Computed properties of MoSnS4 (P-3m1)

This crystal was derived from HfSnS4 (P-3m1; itself made from SnS2 by substitution) by replacing Hf by Mo.

The geometry is from rev-vdW-DF2 (VASP, 450 eV cutoff) under symmetry constraints.

Computing times, on virtual CPUs of a shared server
Method | k-points | One run
rev-vdW-DF2 (VASP) | 11×11×3 | 94 s on 1 CPU
r2SCAN+rVV10 (VASP) | 11×11×3 | 5.8 min on 1 CPU
One run is the wall time to compute the 6-atom cell from scratch, at fixed geometry with those k-points, plus any analysis of its bands, orbitals and charges, which differs between methods.

A machine-learned potential finds that this structure, once disturbed, distorts and gains at least 70 meV per atom. The density of states is a broadened average over interpolated bands, and can be 20% or more from the value at the Fermi level itself. The formation energy's elemental references include the S8 molecule.

The crystal is trigonal (P-3m1). Its primitive cell in POSCAR format:
MoSnS4
1.0
1.7375 -3.0094 0
1.7375 3.0094 0
0 0 11.5639
S Sn Mo
4 1 1
Direct
0.3333 0.6667 0.1241
0.6667 0.3333 0.3654
0.3333 0.6667 0.6346
0.6667 0.3333 0.8759
0 0 0.5
0 0 0

Property | rev-vdW-DF2
Formation energy (eV/atom) | −0.539
Volume per atom (Å³) | 20.16
Density of states at E_F (states/eV per atom) | 0.24
Highest phonon at Γ (cm⁻¹) | 375

It has no band gap in rev-vdW-DF2, and the states at the Fermi level are mainly Mo d and S p.

At 0 K, rev-vdW-DF2 finds no imaginary vibration at the zone centre.